Relaxed structures: ZrCoGe

In ZrCoGe, every Zr atom was replaced by Nb, Hf or Ta. Each began in the structure of ZrCoGe, and the atoms and the lattice relaxed within its symmetry.

ZrCoGe (P4/nmm), relaxed in BEEF-vdW (VASP):
{"group": "P4/nmm", "origin": 2, "cell": {"a": 3.838, "c": 6.478}, "sites": [["Co", "2a", 0.25, 0.75, 0], ["Ge", "2c", 0.25, 0.25, 0.2318], ["Zr", "2c", 0.25, 0.25, 0.6776]]}

ZrCoGe (P4/nmm), relaxed in r2SCAN+rVV10 (our DFT code):
{"group": "P4/nmm", "origin": 2, "cell": {"a": 3.802, "c": 6.416}, "sites": [["Co", "2a", 0.25, 0.75, 0], ["Ge", "2c", 0.25, 0.25, 0.2285], ["Zr", "2c", 0.25, 0.25, 0.6785]]}

ZrCoGe (P4/nmm), relaxed in HSE06 (our DFT code):
{"group": "P4/nmm", "origin": 2, "cell": {"a": 3.807, "c": 6.392}, "sites": [["Co", "2a", 0.25, 0.75, 0], ["Ge", "2c", 0.25, 0.25, 0.2274], ["Zr", "2c", 0.25, 0.25, 0.6802]]}

NbCoGe (P4/nmm), relaxed in PBEsol (our DFT code):
{"group": "P4/nmm", "origin": 2, "cell": {"a": 3.66, "c": 6.228}, "sites": [["Co", "2a", 0.25, 0.75, 0], ["Ge", "2c", 0.25, 0.25, 0.2422], ["Nb", "2c", 0.25, 0.25, 0.6693]]}

NbCoGe (P4/nmm), relaxed in BEEF-vdW (VASP):
{"group": "P4/nmm", "origin": 2, "cell": {"a": 3.704, "c": 6.316}, "sites": [["Co", "2a", 0.25, 0.75, 0], ["Ge", "2c", 0.25, 0.25, 0.2432], ["Nb", "2c", 0.25, 0.25, 0.6685]]}

NbCoGe (P4/nmm), relaxed in r2SCAN+rVV10 (our DFT code):
{"group": "P4/nmm", "origin": 2, "cell": {"a": 3.67, "c": 6.238}, "sites": [["Co", "2a", 0.25, 0.75, 0], ["Ge", "2c", 0.25, 0.25, 0.2406], ["Nb", "2c", 0.25, 0.25, 0.6689]]}

HfCoGe (P4/nmm), relaxed in r2SCAN+rVV10 (our DFT code):
{"group": "P4/nmm", "origin": 2, "cell": {"a": 3.772, "c": 6.34}, "sites": [["Co", "2a", 0.25, 0.75, 0], ["Ge", "2c", 0.25, 0.25, 0.233], ["Hf", "2c", 0.25, 0.25, 0.6785]]}

TaCoGe (P4/nmm), relaxed in PBEsol (our DFT code):
{"group": "P4/nmm", "origin": 2, "cell": {"a": 3.662, "c": 6.184}, "sites": [["Co", "2a", 0.25, 0.75, 0], ["Ge", "2c", 0.25, 0.25, 0.2438], ["Ta", "2c", 0.25, 0.25, 0.6705]]}

TaCoGe (P4/nmm), relaxed in BEEF-vdW (VASP):
{"group": "P4/nmm", "origin": 2, "cell": {"a": 3.704, "c": 6.273}, "sites": [["Co", "2a", 0.25, 0.75, 0], ["Ge", "2c", 0.25, 0.25, 0.2444], ["Ta", "2c", 0.25, 0.25, 0.6691]]}

TaCoGe (P4/nmm), relaxed in r2SCAN+rVV10 (our DFT code):
{"group": "P4/nmm", "origin": 2, "cell": {"a": 3.663, "c": 6.19}, "sites": [["Co", "2a", 0.25, 0.75, 0], ["Ge", "2c", 0.25, 0.25, 0.2427], ["Ta", "2c", 0.25, 0.25, 0.6695]]}

TaCoGe (P4/nmm), relaxed in HSE06 (our DFT code):
{"group": "P4/nmm", "origin": 2, "cell": {"a": 3.666, "c": 6.181}, "sites": [["Co", "2a", 0.25, 0.75, 0], ["Ge", "2c", 0.25, 0.25, 0.2405], ["Ta", "2c", 0.25, 0.25, 0.6686]]}

TaCoGe (P4/nmm), held on the lattice of ZrCoGe, relaxed in r2SCAN (our DFT code):
{"group": "P4/nmm", "origin": 2, "cell": {"a": 3.813, "c": 6.434}, "sites": [["Co", "2a", 0.25, 0.75, 0], ["Ge", "2c", 0.25, 0.25, 0.2455], ["Ta", "2c", 0.25, 0.25, 0.679]]}

TaCoGe (P4/nmm), held on the lattice of ZrCoGe, relaxed in PBEsol (our DFT code):
{"group": "P4/nmm", "origin": 2, "cell": {"a": 3.787, "c": 6.393}, "sites": [["Co", "2a", 0.25, 0.75, 0], ["Ge", "2c", 0.25, 0.25, 0.2452], ["Ta", "2c", 0.25, 0.25, 0.6784]]}

TaCoGe (P4/nmm), held on the lattice of ZrCoGe, relaxed in BEEF-vdW (VASP):
{"group": "P4/nmm", "origin": 2, "cell": {"a": 3.839, "c": 6.476}, "sites": [["Co", "2a", 0.25, 0.75, 0], ["Ge", "2c", 0.25, 0.25, 0.2473], ["Ta", "2c", 0.25, 0.25, 0.6777]]}

TaCoGe (P4/nmm), held on the lattice of ZrCoGe, relaxed in r2SCAN+rVV10 (our DFT code):
{"group": "P4/nmm", "origin": 2, "cell": {"a": 3.802, "c": 6.415}, "sites": [["Co", "2a", 0.25, 0.75, 0], ["Ge", "2c", 0.25, 0.25, 0.245], ["Ta", "2c", 0.25, 0.25, 0.678]]}
